Relaxed structures: ScRu2P2

In ScRu2P2, every Sc atom was replaced by Y or Hf. Each began in the structure of ScRu2P2, and the atoms and the lattice relaxed within its symmetry.

ScRu2P2 (I4/mmm), relaxed in r2SCAN-L (VASP):
{"group": "I4/mmm", "cell": {"a": 4.008, "c": 9.239}, "sites": [["P", "4e", 0, 0, 0.3788], ["Ru", "4d", 0, 0.5, 0.25], ["Sc", "2a", 0, 0, 0]]}

ScRu2P2 (I4/mmm), relaxed in HSE06 (our DFT code):
{"group": "I4/mmm", "cell": {"a": 3.98, "c": 9.151}, "sites": [["P", "4e", 0, 0, 0.3774], ["Ru", "4d", 0, 0.5, 0.25], ["Sc", "2a", 0, 0, 0]]}

ScRu2P2 (I4/mmm), relaxed in optB88-vdW (CP2K):
{"group": "I4/mmm", "cell": {"a": 4.033, "c": 9.274}, "sites": [["P", "4e", 0, 0, 0.3788], ["Ru", "4d", 0, 0.5, 0.25], ["Sc", "2a", 0, 0, 0]]}

YRu2P2 (I4/mmm), relaxed in r2SCAN-L (VASP):
{"group": "I4/mmm", "cell": {"a": 4.048, "c": 9.582}, "sites": [["P", "4e", 0, 0, 0.3749], ["Ru", "4d", 0, 0.5, 0.25], ["Y", "2a", 0, 0, 0]]}

YRu2P2 (I4/mmm), relaxed in optB88-vdW (CP2K):
{"group": "I4/mmm", "cell": {"a": 4.074, "c": 9.618}, "sites": [["P", "4e", 0, 0, 0.375], ["Ru", "4d", 0, 0.5, 0.25], ["Y", "2a", 0, 0, 0]]}

HfRu2P2 (I4/mmm), relaxed in r2SCAN-L (VASP):
{"group": "I4/mmm", "cell": {"a": 3.975, "c": 9.25}, "sites": [["Hf", "2a", 0, 0, 0], ["P", "4e", 0, 0, 0.3826], ["Ru", "4d", 0, 0.5, 0.25]]}

HfRu2P2 (I4/mmm), relaxed in HSE06 (our DFT code):
{"group": "I4/mmm", "cell": {"a": 3.943, "c": 9.195}, "sites": [["Hf", "2a", 0, 0, 0], ["P", "4e", 0, 0, 0.3811], ["Ru", "4d", 0, 0.5, 0.25]]}

HfRu2P2 (I4/mmm), relaxed in optB88-vdW (CP2K):
{"group": "I4/mmm", "cell": {"a": 4.003, "c": 9.286}, "sites": [["Hf", "2a", 0, 0, 0], ["P", "4e", 0, 0, 0.3823], ["Ru", "4d", 0, 0.5, 0.25]]}

YRu2P2 (I4/mmm), held on the lattice of ScRu2P2, relaxed in r2SCAN (our DFT code):
{"group": "I4/mmm", "cell": {"a": 3.989, "c": 9.221}, "sites": [["P", "4e", 0, 0, 0.377], ["Ru", "4d", 0, 0.5, 0.25], ["Y", "2a", 0, 0, 0]]}

YRu2P2 (I4/mmm), held on the lattice of ScRu2P2, relaxed in PBEsol (our DFT code):
{"group": "I4/mmm", "cell": {"a": 3.969, "c": 9.189}, "sites": [["P", "4e", 0, 0, 0.3774], ["Ru", "4d", 0, 0.5, 0.25], ["Y", "2a", 0, 0, 0]]}

YRu2P2 (I4/mmm), held on the lattice of ScRu2P2, relaxed in r2SCAN-L (VASP):
{"group": "I4/mmm", "cell": {"a": 4.008, "c": 9.24}, "sites": [["P", "4e", 0, 0, 0.3778], ["Ru", "4d", 0, 0.5, 0.25], ["Y", "2a", 0, 0, 0]]}

YRu2P2 (I4/mmm), held on the lattice of ScRu2P2, relaxed in HSE06 (our DFT code):
{"group": "I4/mmm", "cell": {"a": 3.98, "c": 9.151}, "sites": [["P", "4e", 0, 0, 0.3762], ["Ru", "4d", 0, 0.5, 0.25], ["Y", "2a", 0, 0, 0]]}

YRu2P2 (I4/mmm), held on the lattice of ScRu2P2, relaxed in optB88-vdW (CP2K):
{"group": "I4/mmm", "cell": {"a": 4.033, "c": 9.274}, "sites": [["P", "4e", 0, 0, 0.3778], ["Ru", "4d", 0, 0.5, 0.25], ["Y", "2a", 0, 0, 0]]}
